Relaxed structures: Ge

Films of Ge with (001) faces were cut to different thicknesses. Hydrogen caps every broken bond. The in-plane lattice was held at the bulk's, and all atoms relaxed.

The (001) surface of Ge (Fd-3m), 17.3 Å film, hydrogen-capped, relaxed in PBE (GPAW):
16
Lattice="4.0769 0 0 0 4.0769 0 0 0 30.6325" pbc="T T F"
H 2.038 1.23 6.512
H 2.038 2.847 6.512
Ge 2.038 0 7.462
Ge 0 0 8.861
Ge 0 2.038 10.292
Ge 2.038 2.038 11.725
Ge 2.038 0 13.161
Ge 0 0 14.598
Ge 0 2.038 16.035
Ge 2.038 2.038 17.472
Ge 2.038 0 18.908
Ge 0 0 20.341
Ge 0 2.038 21.772
Ge 2.038 2.038 23.17
H 2.038 0.809 24.12
H 2.038 3.268 24.12
